Relaxed structures: Ge4Se3S

In a sheet of Ge4Se3S, one S atom in 4 was replaced by As or Sb. All runs used one cell of 32 atoms, in which the atoms and the in-plane lattice relaxed.

As substituting for S in a sheet of Ge4Se3S, 1 in 4, spin-polarized, relaxed in PBE (GPAW):
32
Lattice="8.4873 7.8185 0 -8.4873 7.8185 0 0 0 15.568" pbc="T T F"
Se 2.186 2.955 6.419
Se -6.301 6.819 6.419
Se -2.025 2.918 6.49
Se -2.083 6.81 6.498
Se 2.176 6.875 6.511
Se 6.462 6.855 6.49
Se 2.176 10.717 6.511
Se -2.083 10.782 6.498
Ge -3.889 4.883 6.575
Ge 0.399 4.903 6.609
Ge 4.598 4.891 6.575
Ge -3.866 8.796 6.57
Ge 0.366 8.796 6.574
Ge 4.691 8.796 6.617
Ge 0.399 12.689 6.609
Ge 0.346 0.977 6.706
Ge 2.511 2.973 8.922
S -4.249 4.891 8.944
S 4.238 4.882 8.944
Ge -5.976 6.8 8.922
S -0.043 8.796 8.937
Ge -1.555 2.842 8.976
Ge 2.628 6.752 9.011
Ge -1.695 6.92 9.005
Ge 6.932 6.932 8.976
Ge -1.695 10.672 9.005
Ge 2.628 10.84 9.011
Se 0.1 4.908 9.142
Se -4.192 8.796 9.066
Se 4.421 8.796 9.135
Se 0.1 12.684 9.142
As 0.178 0.977 9.281

Sb substituting for S in a sheet of Ge4Se3S, 1 in 4, spin-polarized, relaxed in PBE (GPAW):
32
Lattice="8.5135 7.8316 0 -8.5135 7.8316 0 0 0 15.568" pbc="T T F"
Se 2.166 2.934 6.42
Se -6.347 6.856 6.42
Se -2.03 2.931 6.486
Se -2.089 6.837 6.472
Se 2.202 6.861 6.518
Se 6.483 6.859 6.486
Ge -3.864 8.811 6.531
Se -2.089 10.784 6.472
Se 2.202 10.76 6.518
Ge -3.878 4.879 6.583
Ge 0.398 4.913 6.578
Ge 4.635 4.911 6.583
Ge 0.41 8.811 6.552
Ge 4.705 8.811 6.594
Ge 0.398 12.708 6.578
Ge 0.352 0.979 6.761
Ge 2.53 2.946 8.902
Ge -5.984 6.844 8.902
S -0.015 8.811 8.909
Ge -1.682 3.013 8.993
S -4.208 4.883 8.969
S 4.305 4.907 8.969
Ge 2.658 6.776 9.024
Ge 6.832 6.777 8.993
Ge -1.679 6.946 8.979
Se -4.21 8.811 9.039
Ge -1.679 10.675 8.979
Ge 2.658 10.845 9.024
Se 0.076 4.944 9.099
Se 4.392 8.811 9.094
Se 0.076 12.677 9.099
Sb 0.184 0.979 9.566
